Relaxed structures: AgGaSe2

Hydrostatic pressure was applied to AgGaSe2. The atoms and the lattice relaxed at each pressure.

AgGaSe2 (I-42d), at 1 GPa, relaxed in HSE06 (VASP):
{"group": "I-42d", "cell": {"a": 5.992, "c": 10.979}, "sites": [["Ag", "4a", 0, 0, 0], ["Ga", "4b", 0, 0, 0.5], ["Se", "8d", 0.2173, 0.75, 0.625]]}

AgGaSe2 (I-42d), at 1 GPa, relaxed in PBEsol (Quantum ESPRESSO):
{"group": "I-42d", "cell": {"a": 5.889, "c": 11.025}, "sites": [["Ag", "4a", 0, 0, 0], ["Ga", "4b", 0, 0, 0.5], ["Se", "8d", 0.2254, 0.75, 0.625]]}

AgGaSe2 (I-42d), at 1 GPa, relaxed in r2SCAN (VASP):
{"group": "I-42d", "cell": {"a": 5.982, "c": 10.93}, "sites": [["Ag", "4a", 0, 0, 0], ["Ga", "4b", 0, 0, 0.5], ["Se", "8d", 0.2188, 0.75, 0.625]]}

AgGaSe2 (I-42d), at 1 GPa, relaxed in WC (SIESTA):
{"group": "I-42d", "cell": {"a": 5.965, "c": 10.936}, "sites": [["Ag", "4a", 0, 0, 0], ["Ga", "4b", 0, 0, 0.5], ["Se", "8d", 0.2254, 0.75, 0.625]]}

AgGaSe2 (I-42d), at 2 GPa, relaxed in HSE06 (VASP):
{"group": "I-42d", "cell": {"a": 5.966, "c": 10.901}, "sites": [["Ag", "4a", 0, 0, 0], ["Ga", "4b", 0, 0, 0.5], ["Se", "8d", 0.218, 0.75, 0.625]]}

AgGaSe2 (I-42d), at 2 GPa, relaxed in PBEsol (Quantum ESPRESSO):
{"group": "I-42d", "cell": {"a": 5.866, "c": 10.95}, "sites": [["Ag", "4a", 0, 0, 0], ["Ga", "4b", 0, 0, 0.5], ["Se", "8d", 0.2256, 0.75, 0.625]]}

AgGaSe2 (I-42d), at 2 GPa, relaxed in r2SCAN (VASP):
{"group": "I-42d", "cell": {"a": 5.96, "c": 10.845}, "sites": [["Ag", "4a", 0, 0, 0], ["Ga", "4b", 0, 0, 0.5], ["Se", "8d", 0.2193, 0.75, 0.625]]}

AgGaSe2 (I-42d), at 2 GPa, relaxed in WC (SIESTA):
{"group": "I-42d", "cell": {"a": 5.953, "c": 10.814}, "sites": [["Ag", "4a", 0, 0, 0], ["Ga", "4b", 0, 0, 0.5], ["Se", "8d", 0.2255, 0.75, 0.625]]}

AgGaSe2 (I-42d), at 4 GPa, relaxed in HSE06 (VASP):
{"group": "I-42d", "cell": {"a": 5.922, "c": 10.747}, "sites": [["Ag", "4a", 0, 0, 0], ["Ga", "4b", 0, 0, 0.5], ["Se", "8d", 0.2191, 0.75, 0.625]]}

AgGaSe2 (I-42d), at 4 GPa, relaxed in PBEsol (Quantum ESPRESSO):
{"group": "I-42d", "cell": {"a": 5.827, "c": 10.802}, "sites": [["Ag", "4a", 0, 0, 0], ["Ga", "4b", 0, 0, 0.5], ["Se", "8d", 0.2261, 0.75, 0.625]]}

AgGaSe2 (I-42d), at 4 GPa, relaxed in r2SCAN (VASP):
{"group": "I-42d", "cell": {"a": 5.923, "c": 10.674}, "sites": [["Ag", "4a", 0, 0, 0], ["Ga", "4b", 0, 0, 0.5], ["Se", "8d", 0.2202, 0.75, 0.625]]}

AgGaSe2 (I-42d), at 4 GPa, relaxed in WC (SIESTA):
{"group": "I-42d", "cell": {"a": 5.941, "c": 10.562}, "sites": [["Ag", "4a", 0, 0, 0], ["Ga", "4b", 0, 0, 0.5], ["Se", "8d", 0.2258, 0.75, 0.625]]}
